Relaxed structures: NaCrS2

In NaCrS2, one S atom in 14 was replaced by P, Br or I. All runs used one cell of 28 atoms, in which the atoms and the lattice relaxed.

P substituting for S in NaCrS2 (R-3m), 1 in 14, spin-polarized, relaxed in r2SCAN:
{"group": "R3", "cell": {"a": 9.512, "c": 19.221}, "sites": [["Cr", "3a", 0, 0, 0.9988], ["Cr", "9b", 0.0489, 0.2422, 0.6691], ["Cr", "9b", 0.1425, 0.7139, 0.9997], ["Na", "3a", 0, 0, 0.5016], ["Na", "9b", 0.0473, 0.2379, 0.1674], ["Na", "9b", 0.1393, 0.7167, 0.5002], ["P", "3a", 0, 0, 0.7238], ["S", "3a", 0, 0, 0.2665], ["S", "9b", 0.0457, 0.2358, 0.4006], ["S", "9b", 0.0507, 0.2376, 0.9313], ["S", "9b", 0.1437, 0.7149, 0.2679], ["S", "9b", 0.1439, 0.7127, 0.7337]]}

P substituting for S in NaCrS2 (R-3m), 1 in 14, spin-polarized, relaxed in PBEsol:
{"group": "R3", "cell": {"a": 9.377, "c": 19.183}, "sites": [["Cr", "3a", 0, 0, 0.0016], ["Cr", "9b", 0.0481, 0.8096, 0.6672], ["Cr", "9b", 0.1417, 0.4265, 0.9972], ["Na", "3a", 0, 0, 0.4986], ["Na", "9b", 0.0493, 0.8077, 0.1668], ["Na", "9b", 0.1424, 0.4282, 0.4995], ["P", "3a", 0, 0, 0.2745], ["S", "3a", 0, 0, 0.7324], ["S", "9b", 0.0455, 0.8104, 0.9345], ["S", "9b", 0.0479, 0.8105, 0.3975], ["S", "9b", 0.1439, 0.4307, 0.2676], ["S", "9b", 0.1459, 0.4288, 0.7341]]}

Br substituting for S in NaCrS2 (R-3m), 1 in 14, spin-polarized, relaxed in r2SCAN:
{"group": "R3", "cell": {"a": 9.559, "c": 19.401}, "sites": [["Br", "3a", 0, 0, 0.7468], ["Cr", "3a", 0, 0, 0.9985], ["Cr", "9b", 0.0516, 0.2532, 0.6637], ["Cr", "9b", 0.1417, 0.7118, 0.9995], ["Na", "3a", 0, 0, 0.5001], ["Na", "9b", 0.0458, 0.2363, 0.1661], ["Na", "9b", 0.1312, 0.721, 0.5029], ["S", "3a", 0, 0, 0.2662], ["S", "9b", 0.0442, 0.2356, 0.3995], ["S", "9b", 0.0545, 0.238, 0.9305], ["S", "9b", 0.1435, 0.7126, 0.7325], ["S", "9b", 0.1472, 0.7164, 0.268]]}

Br substituting for S in NaCrS2 (R-3m), 1 in 14, spin-polarized, relaxed in PBEsol:
{"group": "R3", "cell": {"a": 9.446, "c": 19.297}, "sites": [["Br", "3a", 0, 0, 0.2552], ["Cr", "3a", 0, 0, 0.0014], ["Cr", "9b", 0.0452, 0.8084, 0.6672], ["Cr", "9b", 0.1322, 0.4139, 0.003], ["Na", "3a", 0, 0, 0.5002], ["Na", "9b", 0.0544, 0.7977, 0.1635], ["Na", "9b", 0.1426, 0.4303, 0.5005], ["S", "3a", 0, 0, 0.7325], ["S", "9b", 0.0462, 0.8102, 0.9354], ["S", "9b", 0.0498, 0.8144, 0.3975], ["S", "9b", 0.1417, 0.4307, 0.2685], ["S", "9b", 0.1493, 0.4286, 0.7346]]}

I substituting for S in NaCrS2 (R-3m), 1 in 14, spin-polarized, relaxed in r2SCAN:
{"group": "R3", "cell": {"a": 9.606, "c": 19.531}, "sites": [["Cr", "3a", 0, 0, 0.9973], ["Cr", "9b", 0.0524, 0.2548, 0.6633], ["Cr", "9b", 0.1418, 0.7114, 0.9989], ["I", "3a", 0, 0, 0.7514], ["Na", "3a", 0, 0, 0.4998], ["Na", "9b", 0.0424, 0.2348, 0.1653], ["Na", "9b", 0.121, 0.7241, 0.5059], ["S", "3a", 0, 0, 0.2658], ["S", "9b", 0.0426, 0.2339, 0.3986], ["S", "9b", 0.0554, 0.2381, 0.9302], ["S", "9b", 0.1438, 0.7114, 0.7312], ["S", "9b", 0.1496, 0.7194, 0.2684]]}

I substituting for S in NaCrS2 (R-3m), 1 in 14, spin-polarized, relaxed in PBEsol:
{"group": "R3", "cell": {"a": 9.488, "c": 19.421}, "sites": [["Cr", "3a", 0, 0, 0.9974], ["Cr", "9b", 0.0526, 0.2548, 0.6631], ["Cr", "9b", 0.1416, 0.7113, 0.9989], ["I", "3a", 0, 0, 0.7494], ["Na", "3a", 0, 0, 0.4994], ["Na", "9b", 0.042, 0.2348, 0.1653], ["Na", "9b", 0.1209, 0.724, 0.5061], ["S", "3a", 0, 0, 0.2671], ["S", "9b", 0.0429, 0.2345, 0.3972], ["S", "9b", 0.0549, 0.2379, 0.9317], ["S", "9b", 0.1436, 0.7116, 0.73], ["S", "9b", 0.15, 0.7192, 0.2697]]}
